Relaxed structures: AuAlS2

In AuAlS2, every Au atom was replaced by Cu, Ag or In. Each began in the structure of AuAlS2, and the atoms and the lattice relaxed within its symmetry.

AuAlS2 (C2), relaxed in PBE0 (VASP):
{"group": "C2", "cell": {"a": 8.629, "b": 9.52, "c": 6.176, "beta": 133.62}, "sites": [["Al", "2a", 0, 0.4874, 0], ["Al", "2b", 0, 0.2427, 0.5], ["Au", "4c", 0.2358, 0.0016, 0.249], ["S", "4c", 0.1934, 0.3452, 0.9631], ["S", "4c", 0.2239, 0.6322, 0.4005]]}

AuAlS2 (C2), relaxed in LDA (SIESTA):
{"group": "C2", "cell": {"a": 8.578, "b": 8.825, "c": 5.986, "beta": 134.0}, "sites": [["Al", "2a", 0, 0.5205, 0], ["Al", "2b", 0, 0.253, 0.5], ["Au", "4c", 0.0059, 0.994, 0.7684], ["S", "4c", 0.1916, 0.3556, 0.4037], ["S", "4c", 0.2113, 0.6695, 0.9913]]}

CuAlS2 (C2), relaxed in PBEsol (VASP):
{"group": "C2", "cell": {"a": 8.176, "b": 9.497, "c": 5.797, "beta": 134.21}, "sites": [["Al", "2a", 0, 0.4873, 0], ["Al", "2b", 0, 0.2402, 0.5], ["Cu", "4c", 0.2142, 0.9997, 0.2144], ["S", "4c", 0.222, 0.3487, 0.9898], ["S", "4c", 0.2228, 0.6319, 0.4339]]}

CuAlS2 (C2), relaxed in PBE0 (VASP):
{"group": "C2", "cell": {"a": 8.353, "b": 9.599, "c": 5.922, "beta": 133.87}, "sites": [["Al", "2a", 0, 0.4874, 0], ["Al", "2b", 0, 0.2374, 0.5], ["Cu", "4c", 0.2202, 0.0023, 0.2263], ["S", "4c", 0.2047, 0.3527, 0.9642], ["S", "4c", 0.2288, 0.6267, 0.4255]]}

AgAlS2 (C2), relaxed in PBEsol (VASP):
{"group": "C2", "cell": {"a": 8.73, "b": 8.879, "c": 5.997, "beta": 133.28}, "sites": [["Ag", "4c", 0.0694, 0.9132, 0.8181], ["Al", "2a", 0, 0.5453, 0], ["Al", "2b", 0, 0.2829, 0.5], ["S", "4c", 0.1879, 0.4148, 0.4383], ["S", "4c", 0.2494, 0.1639, 0.9554]]}

AgAlS2 (C2), relaxed in LDA (SIESTA) (doubtful: it relaxed to a cell whose proportions differ from the given one's by over 8%):
{"group": "C2", "cell": {"a": 8.388, "b": 9.17, "c": 5.617, "beta": 131.63}, "sites": [["Ag", "4c", 0.0813, 0.0843, 0.329], ["Al", "2a", 0, 0.4483, 0], ["Al", "2b", 0, 0.7239, 0.5], ["S", "4c", 0.1935, 0.588, 0.9448], ["S", "4c", 0.248, 0.3357, 0.4739]]}

InAlS2 (started in I212121), unstable to distortion according to a learned potential, relaxed in LDA (SIESTA):
{"group": "C2", "cell": {"a": 9.165, "b": 9.496, "c": 5.864, "beta": 129.77}, "sites": [["Al", "2a", 0, 0.5504, 0], ["Al", "2b", 0, 0.2776, 0.5], ["In", "4c", 0.0302, 0.914, 0.7802], ["S", "4c", 0.1454, 0.414, 0.3954], ["S", "4c", 0.25, 0.164, 0.9304]]}

AgAlS2 (C2), held on the lattice of AuAlS2, relaxed in PBEsol (VASP):
{"group": "C2", "cell": {"a": 8.521, "b": 9.195, "c": 6.093, "beta": 133.81}, "sites": [["Ag", "4c", 0.083, 0.8993, 0.8049], ["Al", "2a", 0, 0.5452, 0], ["Al", "2b", 0, 0.288, 0.5], ["S", "4c", 0.19, 0.4274, 0.4459], ["S", "4c", 0.2387, 0.1626, 0.9418]]}

AgAlS2 (C2), held on the lattice of AuAlS2, relaxed in LDA (SIESTA):
{"group": "C2", "cell": {"a": 8.579, "b": 8.825, "c": 5.987, "beta": 134.01}, "sites": [["Ag", "4c", 0.0736, 0.8955, 0.7995], ["Al", "2a", 0, 0.5487, 0], ["Al", "2b", 0, 0.2858, 0.5], ["S", "4c", 0.1912, 0.4354, 0.4603], ["S", "4c", 0.2376, 0.1578, 0.9502]]}
